Relaxed structures: Co3Ni5

In Co3Ni5, one Ni atom in 20 (site 3 of 3) was replaced by Al or Au. All runs used one cell of 32 atoms, in which the atoms and the lattice relaxed.

Co3Ni5 (Cmmm), spin-polarized, relaxed in PBEsol:
{"group": "Cmmm", "cell": {"a": 6.893, "b": 7.008, "c": 3.444}, "sites": [["Co", "2a", 0, 0, 0], ["Co", "4h", 0.248, 0, 0.5], ["Ni", "2b", 0, 0.5, 0], ["Ni", "4e", 0.25, 0.25, 0], ["Ni", "4j", 0, 0.25, 0.5]]}

Al substituting for Ni (site 3 of 3) in Co3Ni5 (Cmmm), 1 in 20, spin-polarized, relaxed in PBEsol:
{"group": "Imm2", "cell": {"a": 6.9, "b": 13.816, "c": 7.026}, "sites": [["Al", "2a", 0, 0, 0.7465], ["Co", "4c", 0.2419, 0.5, 0.9945], ["Co", "4c", 0.2499, 0.5, 0.5031], ["Co", "4d", 0, 0.1269, 0.005], ["Co", "4d", 0, 0.3741, 0.0005], ["Co", "8e", 0.2485, 0.2499, 0.0001], ["Ni", "2a", 0, 0, 0.2504], ["Ni", "2b", 0, 0.5, 0.2504], ["Ni", "2b", 0, 0.5, 0.7482], ["Ni", "4d", 0, 0.1248, 0.4978], ["Ni", "4d", 0, 0.2493, 0.7503], ["Ni", "4d", 0, 0.2496, 0.2497], ["Ni", "4d", 0, 0.3742, 0.4999], ["Ni", "8e", 0.2478, 0.3745, 0.2503], ["Ni", "8e", 0.2495, 0.3741, 0.7502]]}

Au substituting for Ni (site 3 of 3) in Co3Ni5 (Cmmm), 1 in 20, spin-polarized, relaxed in PBEsol:
{"group": "Imm2", "cell": {"a": 6.943, "b": 13.865, "c": 7.063}, "sites": [["Au", "2a", 0, 0, 0.7486], ["Co", "4c", 0.2404, 0.5, 0.9928], ["Co", "4c", 0.2445, 0.5, 0.507], ["Co", "4d", 0, 0.1283, 0.0069], ["Co", "4d", 0, 0.3746, 0.9992], ["Co", "8e", 0.2478, 0.25, 0], ["Ni", "2a", 0, 0, 0.2501], ["Ni", "2b", 0, 0.5, 0.2504], ["Ni", "2b", 0, 0.5, 0.7493], ["Ni", "4d", 0, 0.1281, 0.4934], ["Ni", "4d", 0, 0.2495, 0.7504], ["Ni", "4d", 0, 0.2497, 0.2497], ["Ni", "4d", 0, 0.374, 0.5013], ["Ni", "8e", 0.2428, 0.3717, 0.2504], ["Ni", "8e", 0.2491, 0.3743, 0.7498]]}
